Orthorhombic TaV2Cr4Mo from first principles

This crystal was built from TaNb2W4Mo (Pmmm; itself made from TaW3 by substitution) by replacing W by Cr, then replacing Nb by V.

Our DFT code relaxed the cell in r2SCAN, with our DFT code's soft PAW datasets, plane waves to 500 eV, Gaussian smearing of 0.1 eV. A copy was also relaxed with the hybrid HSE06 (our DFT code), PBEsol (our DFT code) and the machine-learned potential MACE-MPA-0.

Computing times, on virtual CPUs of a shared AMD EPYC server
Method | k-points | One run
r2SCAN (our DFT code) | 9×9×6 | 73 s on 1 CPU
PBEsol (our DFT code) | 9×9×6 | 50 s on 1 CPU
LAK (VASP) | 9×9×6 | not given
HSE06 (our DFT code) | 7×7×5 | 49 s on 4 CPUs
MACE-MPA-0 | n/a | under 1 s on 1 CPU
One run is the wall time to compute the 8-atom cell from scratch, at fixed geometry with those k-points, plus any analysis of its bands, orbitals and charges, which differs between methods.

The properties listed below are for a state with no moment on Cr. HSE06 tends to make a metal's bands too wide and its moments too large, so a GGA is often nearer to measurement. The density of states is a broadened average over interpolated bands, and can be 20% or more from the value at the Fermi level itself.

The crystal is orthorhombic (Pmmm). Its primitive cell in extended XYZ format, in Å:
8
Lattice="4.2264 0 0 0 4.165 0 0 0 5.9615" pbc="T T T"
V 0 2.083 4.502
V 0 2.083 1.459
Mo 0 0 0
Ta 2.113 2.083 2.981
Cr 2.113 0 1.459
Cr 2.113 0 4.503
Cr 0 0 2.981
Cr 2.113 2.083 0

Formation energy (eV/atom): r2SCAN gives 0.142, HSE06 gives 0.538, PBEsol gives 0.004, MACE-MPA-0 gives 0.020
Volume per atom (Å³): r2SCAN gives 13.12, HSE06 gives 12.93, PBEsol gives 12.88, MACE-MPA-0 gives 13.46
Bulk modulus (GPa): r2SCAN gives 239, HSE06 gives 248, PBEsol gives 244, MACE-MPA-0 gives 241
Density of states at E_F (states/eV per atom): r2SCAN gives 0.64, HSE06 gives 0.54, PBEsol gives 0.65
Shear modulus (GPa): r2SCAN gives 78, HSE06 gives 55, PBEsol gives 86, MACE-MPA-0 gives 80
Debye temperature from elasticity (K): r2SCAN gives 411, HSE06 gives 345, PBEsol gives 430, MACE-MPA-0 gives 420

It has no band gap in r2SCAN, and the states at the Fermi level are mainly Cr d and V d. It has none in HSE06 either.

At 0 K, PBEsol finds no imaginary vibration at the zone centre. In r2SCAN it is unstable against its elements.